Relaxed structures: LaRhPdGa2

In LaRhPdGa2, one Pd atom in 5 was replaced by Li, Ag or Au. All runs used one cell of 25 atoms, in which the atoms and the lattice relaxed.

LaRhPdGa2 (I-4m2), relaxed in r2SCAN (our DFT code):
{"group": "I-4m2", "cell": {"a": 4.248, "c": 10.594}, "sites": [["Ga", "4e", 0, 0, 0.3732], ["La", "2a", 0, 0, 0], ["Pd", "2c", 0, 0.5, 0.25], ["Rh", "2d", 0, 0.5, 0.75]]}

LaRhPdGa2 (I-4m2), relaxed in PBEsol (our DFT code):
{"group": "I-4m2", "cell": {"a": 4.201, "c": 10.528}, "sites": [["Ga", "4e", 0, 0, 0.3752], ["La", "2a", 0, 0, 0], ["Pd", "2c", 0, 0.5, 0.25], ["Rh", "2d", 0, 0.5, 0.75]]}

LaRhPdGa2 (I-4m2), relaxed in HSE06 (our DFT code):
{"group": "I-4m2", "cell": {"a": 4.248, "c": 10.602}, "sites": [["Ga", "4e", 0, 0, 0.3724], ["La", "2a", 0, 0, 0], ["Pd", "2c", 0, 0.5, 0.25], ["Rh", "2d", 0, 0.5, 0.75]]}

LaRhPdGa2 (I-4m2), relaxed in HSEsol (our DFT code):
{"group": "I-4m2", "cell": {"a": 4.204, "c": 10.502}, "sites": [["Ga", "4e", 0, 0, 0.3729], ["La", "2a", 0, 0, 0], ["Pd", "2c", 0, 0.5, 0.25], ["Rh", "2d", 0, 0.5, 0.75]]}

LaRhPdGa2 (I-4m2), relaxed in optB88-vdW (CP2K):
{"group": "I-4m2", "cell": {"a": 4.282, "c": 10.67}, "sites": [["Ga", "4e", 0, 0, 0.3762], ["La", "2a", 0, 0, 0], ["Pd", "2c", 0, 0.5, 0.25], ["Rh", "2d", 0, 0.5, 0.75]]}

Li substituting for Pd in LaRhPdGa2 (I-4m2), 1 in 5, relaxed in r2SCAN (our DFT code):
{"group": "I-4", "cell": {"a": 9.615, "c": 10.364}, "sites": [["Ga", "4e", 0, 0, 0.3719], ["Ga", "8g", 0.097, 0.3015, 0.1248], ["Ga", "8g", 0.0995, 0.3028, 0.8662], ["La", "2a", 0, 0, 0], ["La", "8g", 0.101, 0.2988, 0.5021], ["Li", "2d", 0, 0.5, 0.75], ["Pd", "8g", 0.1019, 0.7976, 0.2503], ["Rh", "2c", 0, 0.5, 0.25], ["Rh", "8g", 0.1015, 0.8047, 0.7513]]}

Li substituting for Pd in LaRhPdGa2 (I-4m2), 1 in 5, relaxed in PBEsol (our DFT code):
{"group": "I-4", "cell": {"a": 9.501, "c": 10.305}, "sites": [["Ga", "4e", 0, 0, 0.3739], ["Ga", "8g", 0.0966, 0.3026, 0.1212], ["Ga", "8g", 0.0992, 0.3034, 0.8667], ["La", "2a", 0, 0, 0], ["La", "8g", 0.1015, 0.2981, 0.5026], ["Li", "2d", 0, 0.5, 0.75], ["Pd", "8g", 0.1013, 0.797, 0.2505], ["Rh", "2c", 0, 0.5, 0.25], ["Rh", "8g", 0.1026, 0.8058, 0.7521]]}

Li substituting for Pd in LaRhPdGa2 (I-4m2), 1 in 5, relaxed in HSE06 (our DFT code):
{"group": "I-4", "cell": {"a": 9.62, "c": 10.355}, "sites": [["Ga", "4e", 0, 0, 0.3712], ["Ga", "8g", 0.0964, 0.3024, 0.1245], ["Ga", "8g", 0.0996, 0.3034, 0.8636], ["La", "2a", 0, 0, 0], ["La", "8g", 0.1014, 0.2985, 0.5023], ["Li", "2d", 0, 0.5, 0.75], ["Pd", "8g", 0.1019, 0.797, 0.2505], ["Rh", "2c", 0, 0.5, 0.25], ["Rh", "8g", 0.102, 0.8061, 0.7522]]}

Li substituting for Pd in LaRhPdGa2 (I-4m2), 1 in 5, relaxed in HSEsol (our DFT code):
{"group": "I-4", "cell": {"a": 9.522, "c": 10.25}, "sites": [["Ga", "4e", 0, 0, 0.3717], ["Ga", "8g", 0.0963, 0.3027, 0.1237], ["Ga", "8g", 0.0995, 0.3035, 0.864], ["La", "2a", 0, 0, 0], ["La", "8g", 0.1014, 0.2982, 0.5023], ["Li", "2d", 0, 0.5, 0.75], ["Pd", "8g", 0.1018, 0.7969, 0.2504], ["Rh", "2c", 0, 0.5, 0.25], ["Rh", "8g", 0.1023, 0.8062, 0.7523]]}

Ag substituting for Pd in LaRhPdGa2 (I-4m2), 1 in 5, relaxed in r2SCAN (our DFT code):
{"group": "I-4", "cell": {"a": 9.496, "c": 10.666}, "sites": [["Ag", "2d", 0, 0.5, 0.75], ["Ga", "4e", 0, 0, 0.3725], ["Ga", "8g", 0.1006, 0.2978, 0.1287], ["Ga", "8g", 0.101, 0.2961, 0.8786], ["La", "2a", 0, 0, 0], ["La", "8g", 0.0994, 0.2987, 0.496], ["Pd", "8g", 0.1011, 0.8009, 0.2502], ["Rh", "2c", 0, 0.5, 0.25], ["Rh", "8g", 0.0986, 0.7974, 0.7487]]}

Ag substituting for Pd in LaRhPdGa2 (I-4m2), 1 in 5, relaxed in PBEsol (our DFT code):
{"group": "I-4", "cell": {"a": 9.378, "c": 10.625}, "sites": [["Ag", "2d", 0, 0.5, 0.75], ["Ga", "4e", 0, 0, 0.3751], ["Ga", "8g", 0.1007, 0.2979, 0.1267], ["Ga", "8g", 0.1008, 0.2963, 0.8802], ["La", "2a", 0, 0, 0], ["La", "8g", 0.0994, 0.299, 0.496], ["Pd", "8g", 0.1009, 0.8011, 0.2502], ["Rh", "2c", 0, 0.5, 0.25], ["Rh", "8g", 0.0987, 0.7974, 0.7486]]}

Ag substituting for Pd in LaRhPdGa2 (I-4m2), 1 in 5, relaxed in HSE06 (our DFT code):
{"group": "I-4", "cell": {"a": 9.484, "c": 10.704}, "sites": [["Ag", "2d", 0, 0.5, 0.75], ["Ga", "4e", 0, 0, 0.3719], ["Ga", "8g", 0.1008, 0.2975, 0.1298], ["Ga", "8g", 0.1009, 0.2955, 0.8786], ["La", "2a", 0, 0, 0], ["La", "8g", 0.0994, 0.2985, 0.4952], ["Pd", "8g", 0.1011, 0.8012, 0.2503], ["Rh", "2c", 0, 0.5, 0.25], ["Rh", "8g", 0.0986, 0.7968, 0.7484]]}

Ag substituting for Pd in LaRhPdGa2 (I-4m2), 1 in 5, relaxed in HSEsol (our DFT code):
{"group": "I-4", "cell": {"a": 9.386, "c": 10.601}, "sites": [["Ag", "2d", 0, 0.5, 0.75], ["Ga", "4e", 0, 0, 0.3725], ["Ga", "8g", 0.1007, 0.2958, 0.879], ["Ga", "8g", 0.1009, 0.2975, 0.1293], ["La", "2a", 0, 0, 0], ["La", "8g", 0.0993, 0.2987, 0.4953], ["Pd", "8g", 0.1011, 0.8013, 0.2502], ["Rh", "2c", 0, 0.5, 0.25], ["Rh", "8g", 0.0985, 0.7967, 0.7483]]}

Ag substituting for Pd in LaRhPdGa2 (I-4m2), 1 in 5, relaxed in optB88-vdW (CP2K):
{"group": "I-4", "cell": {"a": 9.592, "c": 10.735}, "sites": [["Ag", "2d", 0, 0.5, 0.75], ["Ga", "4e", 0, 0, 0.3747], ["Ga", "8g", 0.1005, 0.2973, 0.1279], ["Ga", "8g", 0.1006, 0.2959, 0.8809], ["La", "2a", 0, 0, 0], ["La", "8g", 0.0994, 0.2987, 0.4954], ["Pd", "8g", 0.1016, 0.8013, 0.2504], ["Rh", "2c", 0, 0.5, 0.25], ["Rh", "8g", 0.0982, 0.7971, 0.7482]]}

Au substituting for Pd in LaRhPdGa2 (I-4m2), 1 in 5, relaxed in r2SCAN (our DFT code):
{"group": "I-4", "cell": {"a": 9.487, "c": 10.665}, "sites": [["Au", "2d", 0, 0.5, 0.75], ["Ga", "4e", 0, 0, 0.3731], ["Ga", "8g", 0.1007, 0.2987, 0.1281], ["Ga", "8g", 0.1013, 0.2961, 0.8783], ["La", "2a", 0, 0, 0], ["La", "8g", 0.0992, 0.2994, 0.4975], ["Pd", "8g", 0.1001, 0.8008, 0.2502], ["Rh", "2c", 0, 0.5, 0.25], ["Rh", "8g", 0.0992, 0.7979, 0.7492]]}

Au substituting for Pd in LaRhPdGa2 (I-4m2), 1 in 5, relaxed in PBEsol (our DFT code):
{"group": "I-4", "cell": {"a": 9.377, "c": 10.615}, "sites": [["Au", "2d", 0, 0.5, 0.75], ["Ga", "4e", 0, 0, 0.3754], ["Ga", "8g", 0.1009, 0.2985, 0.1264], ["Ga", "8g", 0.1013, 0.2961, 0.8801], ["La", "2a", 0, 0, 0], ["La", "8g", 0.0992, 0.2996, 0.4973], ["Pd", "8g", 0.1001, 0.801, 0.2503], ["Rh", "2c", 0, 0.5, 0.25], ["Rh", "8g", 0.099, 0.7977, 0.749]]}

Au substituting for Pd in LaRhPdGa2 (I-4m2), 1 in 5, relaxed in HSE06 (our DFT code):
{"group": "I-4", "cell": {"a": 9.479, "c": 10.686}, "sites": [["Au", "2d", 0, 0.5, 0.75], ["Ga", "4e", 0, 0, 0.3722], ["Ga", "8g", 0.101, 0.2981, 0.1295], ["Ga", "8g", 0.101, 0.2961, 0.8783], ["La", "2a", 0, 0, 0], ["La", "8g", 0.0991, 0.2994, 0.4967], ["Pd", "8g", 0.1003, 0.8012, 0.2502], ["Rh", "2c", 0, 0.5, 0.25], ["Rh", "8g", 0.0989, 0.7971, 0.7489]]}

Au substituting for Pd in LaRhPdGa2 (I-4m2), 1 in 5, relaxed in HSEsol (our DFT code):
{"group": "I-4", "cell": {"a": 9.383, "c": 10.584}, "sites": [["Au", "2d", 0, 0.5, 0.75], ["Ga", "4e", 0, 0, 0.3728], ["Ga", "8g", 0.1009, 0.2981, 0.129], ["Ga", "8g", 0.1009, 0.2962, 0.8787], ["La", "2a", 0, 0, 0], ["La", "8g", 0.0991, 0.2994, 0.4965], ["Pd", "8g", 0.1004, 0.8012, 0.2503], ["Rh", "2c", 0, 0.5, 0.25], ["Rh", "8g", 0.0989, 0.7972, 0.7489]]}
